Trigonal Zr2VS4Se2 from first principles

Zr2VS4Se2 was modelled from Mo2VS4Se2 (P3m1) by replacing Mo by Zr.

Structure relaxed by rev-vdW-DF2 in the program VASP. Also run on that structure: r2SCAN+D3(BJ) (VASP).

Computing times, on virtual CPUs of a shared Intel Xeon server
Method | k-points | One run
rev-vdW-DF2 (VASP) | 11×11×2 | not given
r2SCAN+D3(BJ) (VASP) | 11×11×2 | not given
HSE06+D3(BJ) (VASP) | 10×10×2 | not given
PBEsol+DMFT (w2dynamics) | 12×12×2 | 8.1 min on 8 CPUs
One run is the wall time to compute the 9-atom cell from scratch, at fixed geometry with those k-points, plus any analysis of its bands, orbitals and charges, which differs between methods. HSE06+D3(BJ) (VASP) takes its exact exchange from every second k-point along each axis. DMFT's k-points and times are for primitive cells, which can have fewer atoms, and one run covers its bands and all the iterations of its loop.

A machine-learned potential finds that this structure, once disturbed, distorts and gains at least 11 meV per atom. The formation energy's elemental references include the S8 molecule. The density of states is a broadened average over interpolated bands, and can be 20% or more from the value at the Fermi level itself. The spins were started parallel, and another order may lie lower.

Formation energy (eV/atom): rev-vdW-DF2 gives −1.222
Spin moment per atom (μB): rev-vdW-DF2 gives 0.10, r2SCAN+D3(BJ) gives 0.11
Volume per atom (Å³): rev-vdW-DF2 gives 22.10
Density of states at E_F (states/eV per atom): rev-vdW-DF2 gives 0.35, r2SCAN+D3(BJ) gives 0.22

It has no band gap in rev-vdW-DF2, and the states at the Fermi level are mainly Zr d and V d. Dynamical mean-field theory (PBEsol+DMFT in w2dynamics; U = 4.9 eV and J = 0.64 eV on V d; a static U of 3 eV on S p and 3 eV on Se p) describes the paramagnet at 600 K. Such results depend on U and J, and some true Mott insulators stay metals. The paramagnet is a metal whose quasiparticles are damped, so its mass enhancement is rough. It has a mass enhancement of 1.7 and no large unscreened d moment.

The crystal is trigonal (P3m1). Its primitive cell in POSCAR format:
Zr2VS4Se2
1.0
3.4871 0 0
-1.7435 3.0199 0
0 0 18.8874
S V Se Zr
4 1 2 2
Direct
0 0 0.5914
0 0 0.7599
0.3333 0.6667 0.2656
0.3333 0.6667 0.4343
0 0 0.9998
0.3333 0.6667 0.0819
0.3333 0.6667 0.9175
0 0 0.3499
0.3333 0.6667 0.6753